Cs2LuAgBr6 (Fm-3m)

This crystal was built from Cs2YAgBr6 (Fm-3m) by replacing Y by Lu.

Method
HSE06: hybrid DFT (VASP), gave the structure
r2SCAN: meta-GGA DFT (VASP), relaxed for itself
MACE-MPA-0: machine-learned potential, relaxed for itself
TASK: meta-GGA DFT (GPAW), at the HSE06 geometry

Computing times, on virtual CPUs of a shared Intel Xeon server
Method | k-points | One run
HSE06 (VASP) | 3×3×3 | not given
r2SCAN (VASP) | 4×4×4 | not given
TASK (GPAW) | 4×4×4 | 4.2 min on 2 CPUs
TPSS (VASP) | 4×4×4 | not given
revPBE0 (VASP) | 3×3×3 | not given
HSE06+BSE (VASP) | 4×4×4 | not given
MACE-MPA-0 | n/a | under 1 s on 1 CPU
One run is the wall time to compute the 10-atom cell from scratch, at fixed geometry with those k-points, plus any analysis of its bands, orbitals and charges, which differs between methods. Semilocal runs correct the energies, forces and stresses of HSE06 (VASP) for a coarse k-mesh, and a single run's time leaves them out. The time of a method with +BSE in its name includes its semilocal bands and screening, but not the run whose gap it borrows.

The formation energy's elemental references include the Br2 molecule. TASK is a meta-GGA for band gaps, whose exchange depends strongly on the kinetic energy density, with LDA correlation.

Structure
The crystal is cubic, Fm-3m (No. 225), with a = 11.268 Å. Its sites are Br 24e (0, 0, 0.2561); Lu 4b (0, 0, 1/2); Ag 4a (0, 0, 0); Cs 8c (1/4, 1/4, 1/4). Lu has 6 Br at 2.75 Å; Ag has 6 Br at 2.89 Å.

Stability
At 0 K, PBEsol in the program VASP finds a vibration that is very soft or unstable, though r2SCAN finds no imaginary vibration at the zone centre.

Properties
Property | Method and value
Band gap (eV) | HSE06 gives 4.28, r2SCAN gives 3.56, TASK gives 4.70
Formation energy (eV/atom) | HSE06 gives −1.790, r2SCAN gives −1.915, MACE-MPA-0 gives −1.735
Volume per atom (Å³) | HSE06 gives 35.76, r2SCAN gives 34.91, MACE-MPA-0 gives 36.32
Bulk modulus (GPa) | MACE-MPA-0 gives 21
Harmonic-mean electron mass (m_e) | r2SCAN gives 0.287
Harmonic-mean hole mass (m_e) | r2SCAN gives 0.70
Shear modulus (GPa) | MACE-MPA-0 gives 8
Debye temperature from elasticity (K) | MACE-MPA-0 gives 130
Highest TO phonon at Γ (cm⁻¹) | r2SCAN gives 187, MACE-MPA-0 gives 174

In HSE06 the gap is indirect.